Sr2CaLaTe4 (P2/m)

This crystal was modelled from Ba2CaLaTe4 (P2/m) by replacing Ba by Sr.

How was it computed?
We optimised the atoms and lattice with plane-wave r2SCAN in our DFT code, keeping the symmetry. For comparison we relaxed it with the hybrid HSE06 (our DFT code) and PBEsol (our DFT code).

Computing times, on virtual CPUs of a shared AMD EPYC server
Method | k-points | One run
r2SCAN (our DFT code) | 5×9×5 | 1.8 min on 1 CPU
PBEsol (our DFT code) | 5×9×5 | 78 s on 1 CPU
r2SCAN+SOC (our DFT code) | 5×9×5 | 69 s on 4 CPUs
HSE06 (our DFT code) | 4×7×4 | 72 s on 6 CPUs
One run is the wall time to compute the 8-atom cell from scratch, at fixed geometry with those k-points, plus any analysis of its bands, orbitals and charges, which differs between methods.

HSE06 tends to make a metal's bands too wide and its moments too large, so a GGA is often nearer to measurement. The density of states is a broadened average over interpolated bands, and can be 20% or more from the value at the Fermi level itself.

Where are the atoms?
The crystal is monoclinic (P2/m). Its primitive cell in extended XYZ format, in Å:
8
Lattice="8.0334 0 0.0051 0 4.6175 0 -2.6793 0 7.6046" pbc="T T T"
Ca -1.34 2.309 3.802
Te -0.026 0 5.623
Te 5.38 0 1.987
Te 1.309 2.309 1.958
Te 4.045 2.309 5.652
Sr 0 0 0
Sr 4.017 2.309 0.003
La 2.677 0 3.805

What does the calculation predict?
Formation energy (eV/atom): r2SCAN gives −1.928, HSE06 gives −1.854, PBEsol gives −1.659
Volume per atom (Å³): r2SCAN gives 35.27, HSE06 gives 34.98, PBEsol gives 33.68
Bulk modulus (GPa): r2SCAN gives 41, HSE06 gives 41, PBEsol gives 43
Density of states within 0.4 eV of E_F (states/eV per atom): r2SCAN gives 0.35, HSE06 gives 0.27, PBEsol gives 0.34
Shear modulus (GPa): r2SCAN gives 25, HSE06 gives 24, PBEsol gives 24
Debye temperature from elasticity (K): r2SCAN gives 222, HSE06 gives 220, PBEsol gives 218

It has no band gap in r2SCAN. It has none in HSE06 either. BEEF-vdW in the program VASP disagrees on the density of states within 0.4 eV of E_F, giving 1.07 states/eV per atom.

What is known of its stability?
At 0 K, PBEsol finds no imaginary vibration at the zone centre.